Relaxed structures: Ga3Y4BN8

In Ga3Y4BN8, every Ga atom was replaced by Sc or In. Each began in the structure of Ga3Y4BN8, and the atoms and the lattice relaxed within its symmetry.

Sc3Y4BN8 (P3m1), unstable to distortion according to a learned potential, relaxed in PBEsol (VASP):
{"group": "P3m1", "cell": {"a": 3.697, "c": 20.279}, "sites": [["B", "1b", "1/3", "2/3", 0.5268], ["N", "1b", "1/3", "2/3", 0.1003], ["N", "1b", "1/3", "2/3", 0.3588], ["N", "1b", "1/3", "2/3", 0.596], ["N", "1b", "1/3", "2/3", 0.8231], ["N", "1c", "2/3", "1/3", 0.2408], ["N", "1c", "2/3", "1/3", 0.5007], ["N", "1c", "2/3", "1/3", 0.7087], ["N", "1c", "2/3", "1/3", 0.96], ["Sc", "1b", "1/3", "2/3", 0.2584], ["Sc", "1b", "1/3", "2/3", 0.7223], ["Sc", "1c", "2/3", "1/3", 0.6052], ["Y", "1b", "1/3", "2/3", 0.9876], ["Y", "1c", "2/3", "1/3", 0.128], ["Y", "1c", "2/3", "1/3", 0.3864], ["Y", "1c", "2/3", "1/3", 0.847]]}

In3Y4BN8 (P3m1), unstable to distortion according to a learned potential, relaxed in PBEsol (VASP):
{"group": "P3m1", "cell": {"a": 3.629, "c": 21.987}, "sites": [["B", "1b", "1/3", "2/3", 0.5146], ["In", "1b", "1/3", "2/3", 0.2642], ["In", "1b", "1/3", "2/3", 0.7306], ["In", "1c", "2/3", "1/3", 0.6028], ["N", "1b", "1/3", "2/3", 0.0969], ["N", "1b", "1/3", "2/3", 0.3617], ["N", "1b", "1/3", "2/3", 0.5795], ["N", "1b", "1/3", "2/3", 0.8285], ["N", "1c", "2/3", "1/3", 0.234], ["N", "1c", "2/3", "1/3", 0.4969], ["N", "1c", "2/3", "1/3", 0.7017], ["N", "1c", "2/3", "1/3", 0.9613], ["Y", "1b", "1/3", "2/3", 0.9943], ["Y", "1c", "2/3", "1/3", 0.1309], ["Y", "1c", "2/3", "1/3", 0.3935], ["Y", "1c", "2/3", "1/3", 0.8586]]}

In3Y4BN8 (P3m1), held on the lattice of Ga3Y4BN8, relaxed in r2SCAN (VASP):
{"group": "P3m1", "cell": {"a": 3.492, "c": 21.59}, "sites": [["B", "1b", "1/3", "2/3", 0.5131], ["In", "1b", "1/3", "2/3", 0.2643], ["In", "1b", "1/3", "2/3", 0.7304], ["In", "1c", "2/3", "1/3", 0.6041], ["N", "1b", "1/3", "2/3", 0.0971], ["N", "1b", "1/3", "2/3", 0.3605], ["N", "1b", "1/3", "2/3", 0.5788], ["N", "1b", "1/3", "2/3", 0.8268], ["N", "1c", "2/3", "1/3", 0.2346], ["N", "1c", "2/3", "1/3", 0.4964], ["N", "1c", "2/3", "1/3", 0.7017], ["N", "1c", "2/3", "1/3", 0.9607], ["Y", "1b", "1/3", "2/3", 0.9956], ["Y", "1c", "2/3", "1/3", 0.1327], ["Y", "1c", "2/3", "1/3", 0.3941], ["Y", "1c", "2/3", "1/3", 0.8591]]}

In3Y4BN8 (P3m1), held on the lattice of Ga3Y4BN8, relaxed in PBEsol (VASP):
{"group": "P3m1", "cell": {"a": 3.46, "c": 21.58}, "sites": [["B", "1b", "1/3", "2/3", 0.5116], ["In", "1b", "1/3", "2/3", 0.2644], ["In", "1b", "1/3", "2/3", 0.7312], ["In", "1c", "2/3", "1/3", 0.6044], ["N", "1b", "1/3", "2/3", 0.097], ["N", "1b", "1/3", "2/3", 0.3603], ["N", "1b", "1/3", "2/3", 0.5779], ["N", "1b", "1/3", "2/3", 0.8273], ["N", "1c", "2/3", "1/3", 0.2342], ["N", "1c", "2/3", "1/3", 0.4958], ["N", "1c", "2/3", "1/3", 0.7017], ["N", "1c", "2/3", "1/3", 0.961], ["Y", "1b", "1/3", "2/3", 0.9961], ["Y", "1c", "2/3", "1/3", 0.133], ["Y", "1c", "2/3", "1/3", 0.3942], ["Y", "1c", "2/3", "1/3", 0.86]]}
